Computed properties of Zn2InAlO5 (P63/mmc)

Zn2InAlO5 was modelled from Zn2InGaO5 (P63/mmc) by replacing Ga by Al.

How was it computed?
We optimised the atoms and lattice with plane-wave PBEsol in VASP, keeping the symmetry. We then ran the hybrid HSE06@PBE (GPAW) on the result. For comparison we relaxed it with the machine-learned potential SevenNet-l3i5.

Computing times, on virtual CPUs of a shared server
Method | k-points | One run
PBEsol (VASP) | 7×7×1 | not given
r2SCAN (VASP) | 7×7×1 | not given
HSE06@PBE (GPAW) | 4×4×1 | 5.3 min on 4 CPUs
SevenNet-l3i5 | n/a | 1.7 s on 1 CPU
One run is the wall time to compute the 18-atom cell from scratch, at fixed geometry with those k-points, plus any analysis of its bands, orbitals and charges, which differs between methods.

The HSE06@PBE k-mesh misses a band edge, which was reached by a step of 0.14 eV along the PBEsol bands.

Where are the atoms?
data_Zn2InAlO5
_symmetry_space_group_name_H-M 'P63/mmc'
_symmetry_Int_Tables_number 194
_cell_length_a 3.258
_cell_length_b 3.258
_cell_length_c 22.339
_cell_angle_alpha 90
_cell_angle_beta 90
_cell_angle_gamma 120
loop_
_atom_site_label
_atom_site_fract_x
_atom_site_fract_y
_atom_site_fract_z
O1 0.6667 0.3333 0.0494
O2 0 0 0.1657
O3 0.6667 0.3333 0.25
Zn1 0.6667 0.3333 0.137
Al1 0 0 0.25
In1 0 0 0

What does the calculation predict?
Property | Method and value
Band gap (eV) | PBEsol gives 1.61, HSE06@PBE gives 3.50
Formation energy (eV/atom) | PBEsol gives −1.987, SevenNet-l3i5 gives −1.906
Volume per atom (Å³) | PBEsol gives 11.41, SevenNet-l3i5 gives 11.85
Bulk modulus (GPa) | SevenNet-l3i5 gives 155
Harmonic-mean electron mass (m_e) | PBEsol gives 0.246
Harmonic-mean hole mass (m_e) | PBEsol gives 1.28

In PBEsol the gap is direct; the valence edge is mainly O p and Zn d; the conduction edge is mainly O s, In s and Zn s.

What is known of its stability?
At 0 K, SevenNet-l3i5 finds no imaginary vibration in a supercell of 72 atoms.